Crystal record: Zr2HfSnTe8 (P2/m)

Zr2HfSnTe8 was built from Zr2TiSnTe8 (P2/m; itself made from ZrTiTe4 by substitution) by replacing Ti by Hf.

The geometry is from PBE (VASP, 450 eV cutoff) under symmetry constraints. Single-point runs followed with r2SCAN (VASP). Values from the machine-learned potential MACE-MPA-0 follow a separate relaxation.

Computing times, on virtual CPUs of a shared server
Method | k-points | One run
PBE (VASP) | 5×4×5 | 2.4 min on 6 CPUs
r2SCAN (VASP) | 5×4×5 | 9.8 min on 4 CPUs
MACE-MPA-0 | n/a | under 1 s on 1 CPU
One run is the wall time to compute the 12-atom cell from scratch, at fixed geometry with those k-points, plus any analysis of its bands, orbitals and charges, which differs between methods.

The density of states is a broadened average over interpolated bands, and can be 20% or more from the value at the Fermi level itself.

The crystal is monoclinic (P2/m). Its primitive cell in fractional coordinates:
a, b, c = 7.032, 8.124, 7.043 Å; α, β, γ = 90°, 89.93°, 90°
Hf 0 0.5 0
Zr 0.5 0.2521 0
Zr 0.5 0.7479 0
Sn 0 0 0
Te 0.8283 0.265 0.2518
Te 0.1717 0.265 0.7482
Te 0.354 0 0.2534
Te 0.646 0 0.7466
Te 0.8283 0.735 0.2518
Te 0.1717 0.735 0.7482
Te 0.3284 0.5 0.2525
Te 0.6716 0.5 0.7475

Property | Method and value
Formation energy (eV/atom) | PBE gives −0.652, MACE-MPA-0 gives −0.686
Volume per atom (Å³) | PBE gives 33.53, MACE-MPA-0 gives 35.03
Bulk modulus (GPa) | MACE-MPA-0 gives 10
Density of states within 0.4 eV of E_F (states/eV per atom) | PBE gives 0.42, r2SCAN gives 0.36

It has no band gap in PBE, and the states at the Fermi level are mainly Te p. Local-orbital WC in the program SIESTA disagrees on the volume per atom, giving 30.29 Å³.

At 0 K, MACE-MPA-0 finds no imaginary vibration at the zone centre.